Relaxed structures: Ga2TeSe

Sheets with different numbers of (0001) layers were taken from layered Ga2TeSe, stacked as in the bulk. Indices refer to the conventional cell of the ordered crystal (R3m). Each sheet stands free in vacuum, and its atoms and in-plane lattice relaxed.

Ga2TeSe (R3m), relaxed in LDA (CP2K):
{"group": "R3m", "cell": {"a": 3.895, "c": 24.047}, "sites": [["Ga", "3a", 0, 0, 0.0475], ["Ga", "3a", 0, 0, 0.9474], ["Se", "3a", 0, 0, 0.2353], ["Te", "3a", 0, 0, 0.4358]]}

A sheet of Ga2TeSe (R3m), 1 layer, relaxed in r2SCAN+D3(BJ) (our DFT code):
4
Lattice="3.9194 0 0 -1.9597 3.3943 0 0 0 17.9203" pbc="T T F"
Se 1.96 1.131 6.545
Ga 0 0 7.629
Ga 0 0 10.058
Te 1.96 1.131 11.381

A sheet of Ga2TeSe (R3m), 1 layer, relaxed in rVV10 (our DFT code):
4
Lattice="4.0026 0 0 -2.0013 3.4664 0 0 0 17.9203" pbc="T T F"
Se 2.001 1.155 6.494
Ga 0 0 7.606
Ga 0 0 10.082
Te 2.001 1.155 11.43

A sheet of Ga2TeSe (R3m), 1 layer, relaxed in LDA (CP2K):
4
Lattice="3.8804 0 0 -1.9402 3.3605 0 0 0 17.9203" pbc="T T F"
Se 1.94 1.12 6.548
Ga 0 0 7.642
Ga 0 0 10.047
Te 1.94 1.12 11.375

A sheet of Ga2TeSe (R3m), 2 layers, relaxed in r2SCAN+D3(BJ) (our DFT code):
8
Lattice="3.9206 0 0 -1.9603 3.3953 0 0 0 26.068" pbc="T T F"
Se 1.96 1.132 6.504
Ga 0 0 7.586
Ga 0 0 10.015
Te 1.96 1.132 11.336
Se 0 0 14.737
Ga 0 2.264 15.819
Ga 0 2.264 18.247
Te 0 0 19.569

A sheet of Ga2TeSe (R3m), 2 layers, relaxed in rVV10 (our DFT code):
8
Lattice="4.0101 0 0 -2.005 3.4728 0 0 0 26.068" pbc="T T F"
Se 2.005 1.158 6.484
Ga 0 0 7.589
Ga 0 0 10.067
Te 2.005 1.158 11.413
Se 0 0 14.658
Ga 0 2.315 15.769
Ga 0 2.315 18.246
Te 0 0 19.59

A sheet of Ga2TeSe (R3m), 2 layers, relaxed in LDA (CP2K):
8
Lattice="3.8877 0 0 -1.9438 3.3668 0 0 0 26.068" pbc="T T F"
Se 1.944 1.122 6.612
Ga 0 0 7.701
Ga 0 0 10.107
Te 1.944 1.122 11.434
Se 0 0 14.635
Ga 0 2.245 15.729
Ga 0 2.245 18.135
Te 0 0 19.46

A sheet of Ga2TeSe (R3m), 3 layers, relaxed in r2SCAN+D3(BJ) (our DFT code):
12
Lattice="3.9212 0 0 -1.9606 3.3959 0 0 0 34.2156" pbc="T T F"
Se 1.961 1.132 6.48
Ga 0 0 7.561
Ga 0 0 9.99
Te 1.961 1.132 11.31
Se 0 0 14.698
Ga 0 2.264 15.778
Ga 0 2.264 18.204
Te 0 0 19.524
Se 0 2.264 22.91
Ga 1.961 1.132 23.992
Ga 1.961 1.132 26.419
Te 0 2.264 27.741

A sheet of Ga2TeSe (R3m), 3 layers, relaxed in rVV10 (our DFT code):
12
Lattice="4.013 0 0 -2.0065 3.4754 0 0 0 34.2156" pbc="T T F"
Se 2.007 1.158 6.479
Ga 0 0 7.582
Ga 0 0 10.06
Te 2.007 1.158 11.405
Se 0 0 14.646
Ga 0 2.317 15.752
Ga 0 2.317 18.23
Te 0 0 19.574
Se 0 2.317 22.813
Ga 2.007 1.158 23.923
Ga 2.007 1.158 26.4
Te 0 2.317 27.743

A sheet of Ga2TeSe (R3m), 3 layers, relaxed in LDA (CP2K):
12
Lattice="3.8905 0 0 -1.9452 3.3692 0 0 0 34.2156" pbc="T T F"
Se 1.945 1.123 6.68
Ga 0 0 7.768
Ga 0 0 10.174
Te 1.945 1.123 11.5
Se 0 0 14.704
Ga 0 2.246 15.796
Ga 0 2.246 18.203
Te 0 0 19.528
Se 0 2.246 22.71
Ga 1.945 1.123 23.803
Ga 1.945 1.123 26.209
Te 0 2.246 27.533

A sheet of Ga2TeSe (R3m), 4 layers, relaxed in r2SCAN+D3(BJ) (our DFT code):
16
Lattice="3.9223 0 0 -1.9612 3.3968 0 0 0 42.3632" pbc="T T F"
Se 1.961 1.132 6.475
Ga 0 0 7.556
Ga 0 0 9.984
Te 1.961 1.132 11.304
Se 0 0 14.68
Ga 0 2.265 15.759
Ga 0 2.265 18.185
Te 0 0 19.503
Se 0 2.265 22.866
Ga 1.961 1.132 23.944
Ga 1.961 1.132 26.37
Te 0 2.265 27.689
Se 1.961 1.132 31.064
Ga 0 0 32.145
Ga 0 0 34.572
Te 1.961 1.132 35.893

A sheet of Ga2TeSe (R3m), 4 layers, relaxed in rVV10 (our DFT code):
16
Lattice="4.0148 0 0 -2.0074 3.4769 0 0 0 42.3632" pbc="T T F"
Se 2.007 1.159 6.478
Ga 0 0 7.581
Ga 0 0 10.06
Te 2.007 1.159 11.403
Se 0 0 14.64
Ga 0 2.318 15.745
Ga 0 2.318 18.223
Te 0 0 19.566
Se 0 2.318 22.799
Ga 2.007 1.159 23.906
Ga 2.007 1.159 26.384
Te 0 2.318 27.726
Se 2.007 1.159 30.964
Ga 0 0 32.073
Ga 0 0 34.55
Te 2.007 1.159 35.892

A sheet of Ga2TeSe (R3m), 4 layers, relaxed in LDA (CP2K):
16
Lattice="3.8913 0 0 -1.9456 3.3699 0 0 0 42.3632" pbc="T T F"
Se 1.946 1.123 6.744
Ga 0 0 7.831
Ga 0 0 10.238
Te 1.946 1.123 11.563
Se 0 0 14.761
Ga 0 2.247 15.851
Ga 0 2.247 18.259
Te 0 0 19.584
Se 0 2.247 22.784
Ga 1.946 1.123 23.875
Ga 1.946 1.123 26.281
Te 0 2.247 27.606
Se 1.946 1.123 30.799
Ga 0 0 31.892
Ga 0 0 34.3
Te 1.946 1.123 35.623
